Relaxed structures: Ba2PdCuP2

In Ba2PdCuP2, every Pd atom was replaced by Zn, Ag or Au. Each began in the structure of Ba2PdCuP2, and the atoms and the lattice relaxed within its symmetry.

Ba2PdCuP2 (P-6m2), relaxed in vdW-DF-cx (VASP):
{"group": "P-6m2", "cell": {"a": 4.175, "c": 9.228}, "sites": [["Ba", "2g", 0, 0, 0.2494], ["Cu", "1f", "2/3", "1/3", 0.5], ["P", "1d", "1/3", "2/3", 0.5], ["P", "1e", "2/3", "1/3", 0], ["Pd", "1c", "1/3", "2/3", 0]]}

Ba2PdCuP2 (P-6m2), relaxed in r2SCAN-L (VASP):
{"group": "P-6m2", "cell": {"a": 4.226, "c": 9.296}, "sites": [["Ba", "2g", 0, 0, 0.2498], ["Cu", "1f", "2/3", "1/3", 0.5], ["P", "1d", "1/3", "2/3", 0.5], ["P", "1e", "2/3", "1/3", 0], ["Pd", "1c", "1/3", "2/3", 0]]}

Ba2PdCuP2 (P-6m2), relaxed in r2SCAN+rVV10 (our DFT code):
{"group": "P-6m2", "cell": {"a": 4.186, "c": 9.319}, "sites": [["Ba", "2g", 0, 0, 0.2497], ["Cu", "1f", "2/3", "1/3", 0.5], ["P", "1d", "1/3", "2/3", 0.5], ["P", "1e", "2/3", "1/3", 0], ["Pd", "1c", "1/3", "2/3", 0]]}

Ba2PdCuP2 (P-6m2), relaxed in HISS (our DFT code):
{"group": "P-6m2", "cell": {"a": 4.216, "c": 9.296}, "sites": [["Ba", "2g", 0, 0, 0.2481], ["Cu", "1f", "2/3", "1/3", 0.5], ["P", "1d", "1/3", "2/3", 0.5], ["P", "1e", "2/3", "1/3", 0], ["Pd", "1c", "1/3", "2/3", 0]]}

Ba2PdCuP2 (P-6m2), relaxed in HSE06 (our DFT code):
{"group": "P-6m2", "cell": {"a": 4.217, "c": 9.334}, "sites": [["Ba", "2g", 0, 0, 0.2467], ["Cu", "1f", "2/3", "1/3", 0.5], ["P", "1d", "1/3", "2/3", 0.5], ["P", "1e", "2/3", "1/3", 0], ["Pd", "1c", "1/3", "2/3", 0]]}

Ba2PdCuP2 (P-6m2), relaxed in LDA (SIESTA):
{"group": "P-6m2", "cell": {"a": 4.13, "c": 9.162}, "sites": [["Ba", "2g", 0, 0, 0.2503], ["Cu", "1f", "2/3", "1/3", 0.5], ["P", "1d", "1/3", "2/3", 0.5], ["P", "1e", "2/3", "1/3", 0], ["Pd", "1c", "1/3", "2/3", 0]]}

Ba2ZnCuP2 (P-6m2), spin-polarized, relaxed in PBEsol (our DFT code):
{"group": "P-6m2", "cell": {"a": 4.098, "c": 9.519}, "sites": [["Ba", "2g", 0, 0, 0.2648], ["Cu", "1f", "2/3", "1/3", 0.5], ["P", "1d", "1/3", "2/3", 0.5], ["P", "1e", "2/3", "1/3", 0], ["Zn", "1c", "1/3", "2/3", 0]]}

Ba2ZnCuP2 (P-6m2), spin-polarized, relaxed in vdW-DF-cx (VASP):
{"group": "P-6m2", "cell": {"a": 4.126, "c": 9.489}, "sites": [["Ba", "2g", 0, 0, 0.2647], ["Cu", "1f", "2/3", "1/3", 0.5], ["P", "1d", "1/3", "2/3", 0.5], ["P", "1e", "2/3", "1/3", 0], ["Zn", "1c", "1/3", "2/3", 0]]}

Ba2ZnCuP2 (P-6m2), spin-polarized, relaxed in r2SCAN+rVV10 (our DFT code):
{"group": "P-6m2", "cell": {"a": 4.128, "c": 9.608}, "sites": [["Ba", "2g", 0, 0, 0.2647], ["Cu", "1f", "2/3", "1/3", 0.5], ["P", "1d", "1/3", "2/3", 0.5], ["P", "1e", "2/3", "1/3", 0], ["Zn", "1c", "1/3", "2/3", 0]]}

Ba2ZnCuP2 (P-6m2), spin-polarized, relaxed in HISS (our DFT code):
{"group": "P-6m2", "cell": {"a": 4.164, "c": 9.59}, "sites": [["Ba", "2g", 0, 0, 0.2655], ["Cu", "1f", "2/3", "1/3", 0.5], ["P", "1d", "1/3", "2/3", 0.5], ["P", "1e", "2/3", "1/3", 0], ["Zn", "1c", "1/3", "2/3", 0]]}

Ba2ZnCuP2 (P-6m2), spin-polarized, relaxed in HSE06 (our DFT code):
{"group": "P-6m2", "cell": {"a": 4.179, "c": 9.591}, "sites": [["Ba", "2g", 0, 0, 0.2655], ["Cu", "1f", "2/3", "1/3", 0.5], ["P", "1d", "1/3", "2/3", 0.5], ["P", "1e", "2/3", "1/3", 0], ["Zn", "1c", "1/3", "2/3", 0]]}

Ba2ZnCuP2 (P-6m2), spin-polarized, relaxed in LDA (SIESTA):
{"group": "P-6m2", "cell": {"a": 4.077, "c": 9.366}, "sites": [["Ba", "2g", 0, 0, 0.2645], ["Cu", "1f", "2/3", "1/3", 0.5], ["P", "1d", "1/3", "2/3", 0.5], ["P", "1e", "2/3", "1/3", 0], ["Zn", "1c", "1/3", "2/3", 0]]}

Ba2AgCuP2 (P-6m2), relaxed in PBEsol (our DFT code):
{"group": "P-6m2", "cell": {"a": 4.293, "c": 8.968}, "sites": [["Ag", "1c", "1/3", "2/3", 0], ["Ba", "2g", 0, 0, 0.2541], ["Cu", "1f", "2/3", "1/3", 0.5], ["P", "1d", "1/3", "2/3", 0.5], ["P", "1e", "2/3", "1/3", 0]]}

Ba2AgCuP2 (P-6m2), relaxed in vdW-DF-cx (VASP):
{"group": "P-6m2", "cell": {"a": 4.329, "c": 8.893}, "sites": [["Ag", "1c", "1/3", "2/3", 0], ["Ba", "2g", 0, 0, 0.2534], ["Cu", "1f", "2/3", "1/3", 0.5], ["P", "1d", "1/3", "2/3", 0.5], ["P", "1e", "2/3", "1/3", 0]]}

Ba2AgCuP2 (P-6m2), relaxed in r2SCAN+rVV10 (our DFT code):
{"group": "P-6m2", "cell": {"a": 4.345, "c": 8.99}, "sites": [["Ag", "1c", "1/3", "2/3", 0], ["Ba", "2g", 0, 0, 0.2531], ["Cu", "1f", "2/3", "1/3", 0.5], ["P", "1d", "1/3", "2/3", 0.5], ["P", "1e", "2/3", "1/3", 0]]}

Ba2AgCuP2 (P-6m2), relaxed in HISS (our DFT code):
{"group": "P-6m2", "cell": {"a": 4.386, "c": 8.959}, "sites": [["Ag", "1c", "1/3", "2/3", 0], ["Ba", "2g", 0, 0, 0.253], ["Cu", "1f", "2/3", "1/3", 0.5], ["P", "1d", "1/3", "2/3", 0.5], ["P", "1e", "2/3", "1/3", 0]]}

Ba2AgCuP2 (P-6m2), relaxed in HSE06 (our DFT code):
{"group": "P-6m2", "cell": {"a": 4.39, "c": 8.983}, "sites": [["Ag", "1c", "1/3", "2/3", 0], ["Ba", "2g", 0, 0, 0.253], ["Cu", "1f", "2/3", "1/3", 0.5], ["P", "1d", "1/3", "2/3", 0.5], ["P", "1e", "2/3", "1/3", 0]]}

Ba2AgCuP2 (P-6m2), relaxed in LDA (SIESTA):
{"group": "P-6m2", "cell": {"a": 4.27, "c": 8.857}, "sites": [["Ag", "1c", "1/3", "2/3", 0], ["Ba", "2g", 0, 0, 0.2542], ["Cu", "1f", "2/3", "1/3", 0.5], ["P", "1d", "1/3", "2/3", 0.5], ["P", "1e", "2/3", "1/3", 0]]}

Ba2AuCuP2 (P-6m2), relaxed in PBEsol (our DFT code):
{"group": "P-6m2", "cell": {"a": 4.24, "c": 9.141}, "sites": [["Au", "1c", "1/3", "2/3", 0], ["Ba", "2g", 0, 0, 0.2569], ["Cu", "1f", "2/3", "1/3", 0.5], ["P", "1d", "1/3", "2/3", 0.5], ["P", "1e", "2/3", "1/3", 0]]}

Ba2AuCuP2 (P-6m2), relaxed in vdW-DF-cx (VASP):
{"group": "P-6m2", "cell": {"a": 4.282, "c": 9.039}, "sites": [["Au", "1c", "1/3", "2/3", 0], ["Ba", "2g", 0, 0, 0.2554], ["Cu", "1f", "2/3", "1/3", 0.5], ["P", "1d", "1/3", "2/3", 0.5], ["P", "1e", "2/3", "1/3", 0]]}

Ba2AuCuP2 (P-6m2), relaxed in r2SCAN-L (VASP):
{"group": "P-6m2", "cell": {"a": 4.348, "c": 9.076}, "sites": [["Au", "1c", "1/3", "2/3", 0], ["Ba", "2g", 0, 0, 0.254], ["Cu", "1f", "2/3", "1/3", 0.5], ["P", "1d", "1/3", "2/3", 0.5], ["P", "1e", "2/3", "1/3", 0]]}

Ba2AuCuP2 (P-6m2), relaxed in r2SCAN+rVV10 (our DFT code):
{"group": "P-6m2", "cell": {"a": 4.295, "c": 9.123}, "sites": [["Au", "1c", "1/3", "2/3", 0], ["Ba", "2g", 0, 0, 0.2547], ["Cu", "1f", "2/3", "1/3", 0.5], ["P", "1d", "1/3", "2/3", 0.5], ["P", "1e", "2/3", "1/3", 0]]}

Ba2AuCuP2 (P-6m2), relaxed in HISS (our DFT code):
{"group": "P-6m2", "cell": {"a": 4.337, "c": 9.05}, "sites": [["Au", "1c", "1/3", "2/3", 0], ["Ba", "2g", 0, 0, 0.2535], ["Cu", "1f", "2/3", "1/3", 0.5], ["P", "1d", "1/3", "2/3", 0.5], ["P", "1e", "2/3", "1/3", 0]]}

Ba2AuCuP2 (P-6m2), relaxed in HSE06 (our DFT code):
{"group": "P-6m2", "cell": {"a": 4.341, "c": 9.083}, "sites": [["Au", "1c", "1/3", "2/3", 0], ["Ba", "2g", 0, 0, 0.2537], ["Cu", "1f", "2/3", "1/3", 0.5], ["P", "1d", "1/3", "2/3", 0.5], ["P", "1e", "2/3", "1/3", 0]]}

Ba2AuCuP2 (P-6m2), relaxed in LDA (SIESTA):
{"group": "P-6m2", "cell": {"a": 4.234, "c": 8.987}, "sites": [["Au", "1c", "1/3", "2/3", 0], ["Ba", "2g", 0, 0, 0.2563], ["Cu", "1f", "2/3", "1/3", 0.5], ["P", "1d", "1/3", "2/3", 0.5], ["P", "1e", "2/3", "1/3", 0]]}
